Crystal record: Co4ZrC4 (P42/nmc)

The starting structure is that of YCo4B4 (P42/nmc), with B replaced by C, and Y replaced by Zr.

VASP relaxed the atoms and the lattice in PBE, with PBE PAW potentials (C, Co, Zr_sv), a 520 eV cutoff, Gaussian smearing of 0.1 eV and 6×6×4 k-points along the computed cell's own vectors. The spins are collinear and spin–orbit coupling is left out, so no moment has an orbital part. An atom's moment is the part within a sphere round it, so the atoms' moments needn't add up to the cell's.

Computing times, on virtual CPUs of a shared server
Method | k-points | Work | Runs | Total CPU time
PBE (VASP) | 6×6×4 | 1 cell of 18 atoms, relaxed | 4 | 57 min
A total includes any relaxation, mostly from another method's geometry, and further runs for band edges, spin states, other properties or references, whose cells and meshes can differ.

The PBE formation energy is against the pure elements, each relaxed by the same method, and has no fitted corrections. In a test on known compounds, such values lay typically 0.05 eV per atom from measured enthalpies, and over 0.18 in one case of ten.

The crystal is tetragonal (P42/nmc). Its 18-atom cell in fractional coordinates:
a, b, c = 4.761, 4.761, 7.049 Å; α, β, γ = 90°, 90°, 90°
C 0.8472 0.5 0.1413
C 0.1528 0.5 0.1413
C 0 0.3472 0.6413
C 0 0.6528 0.6413
C 0.6528 0 0.3587
C 0.3472 0 0.3587
C 0.5 0.1528 0.8587
C 0.5 0.8472 0.8587
Co 0.2497 0.5 0.8524
Co 0.7503 0.5 0.8524
Co 0 0.7497 0.3524
Co 0 0.2503 0.3524
Co 0.2503 0 0.6476
Co 0.7497 0 0.6476
Co 0.5 0.7503 0.1476
Co 0.5 0.2497 0.1476
Zr 0 0 0
Zr 0.5 0.5 0.5

Spin moments in μB, in the same order of atoms:
PBE: 0.00 0.00 0.00 0.00 0.00 0.00 0.00 0.00 0.00 0.00 0.00 0.00 0.00 0.00 0.00 0.00 0.00 0.00

Property | Method and value
Net spin moment of the 18-atom cell | PBE gives 0.00 μB
Formation energy | PBE gives 0.171 eV/atom
Volume | PBE gives 8.87 Å³ per atom

In PBE the state given has no atom with a moment of 0.1 μB or more, and no gap or one of under 0.1 eV. Its spins started with sizes of 2.5 μB on Co. The crystal was first relaxed from a start with parallel spins, and two other patterns of signs were then tried at that geometry. Both ended with much the same moments as the first. An order that wasn't tried may lie lower. The relaxation kept the symmetry of the atoms and their starting spins. Any distortions of under 0.02 Å were then averaged out.

As the formation energy is positive, the crystal is unstable against its elements in this method.